Trigonal ZnSn3S2Se2 from first principles

ZnSn3S2Se2 was derived from CdSn3S2Se2 (R-3m; itself made from Pb3CdSe4 by substitution) by replacing Cd by Zn.

Method
Structure relaxed by LDA in the program VASP. Relaxed separately: the machine-learned potential PET-OMat-S.

Computing times, on virtual CPUs of a shared server
Method | k-points | One run
LDA (VASP) | 11×11×11 | 2.9 min on 4 CPUs
PET-OMat-S | n/a | under 1 s on 1 CPU
One run is the wall time to compute the 8-atom cell from scratch, at fixed geometry with those k-points, plus any analysis of its bands, orbitals and charges, which differs between methods.

A machine-learned potential finds that this structure, once disturbed, distorts and gains at least 83 meV per atom. The density of states is a broadened average over interpolated bands, and can be 20% or more from the value at the Fermi level itself. The orbitals' densities at the program's own Fermi level add up to more than the LDA density of states. Two such values in three are over 10% too low, and some by half. The formation energy's elemental references include the S8 molecule.

Structure
The crystal is trigonal (R-3m). Its primitive cell in extended XYZ format, in Å:
8
Lattice="1.9783 3.4266 0 -1.9783 3.4266 0 0 -2.2844 13.1386" pbc="T T T"
S 0 2.284 11.879
S 0 2.284 1.26
Se 0 4.569 8.391
Se 0 0 4.748
Zn 0 0 0
Sn 0 4.569 2.946
Sn 0 2.284 6.569
Sn 0 0 10.192

Stability
At 0 K, PET-OMat-S finds it unstable against strain.

Properties
Method | Formation energy (eV/atom) | Volume per atom (Å³) | Density of states at E_F (states/eV per atom)
LDA | −0.439 | 22.27 | 0.12
PET-OMat-S | −0.399 | 24.03 | n/a

It has no band gap in LDA.